Relaxed structures: Ba3In2O6

In Ba3In2O6, every In atom was replaced by Sc, Ga or Lu. Each began in the structure of Ba3In2O6, and the atoms and the lattice relaxed within its symmetry.

Ba3Lu2O6 (I4/mmm), relaxed in r2SCAN:
{"group": "I4/mmm", "cell": {"a": 4.296, "c": 21.44}, "sites": [["Ba", "2a", 0, 0, 0], ["Ba", "4e", 0, 0, 0.1824], ["Lu", "4e", 0, 0, 0.3982], ["O", "4e", 0, 0, 0.3021], ["O", "8g", 0, 0.5, 0.0838]]}

Ba3Lu2O6 (I4/mmm), held on the lattice of Ba3In2O6, relaxed in r2SCAN:
{"group": "I4/mmm", "cell": {"a": 4.203, "c": 21.655}, "sites": [["Ba", "2a", 0, 0, 0], ["Ba", "4e", 0, 0, 0.1833], ["Lu", "4e", 0, 0, 0.3976], ["O", "4e", 0, 0, 0.3018], ["O", "8g", 0, 0.5, 0.0828]]}

Ba3Lu2O6 (I4/mmm), held on the lattice of Ba3In2O6, relaxed in PBEsol:
{"group": "I4/mmm", "cell": {"a": 4.186, "c": 21.417}, "sites": [["Ba", "2a", 0, 0, 0], ["Ba", "4e", 0, 0, 0.183], ["Lu", "4e", 0, 0, 0.3978], ["O", "4e", 0, 0, 0.3013], ["O", "8g", 0, 0.5, 0.0825]]}
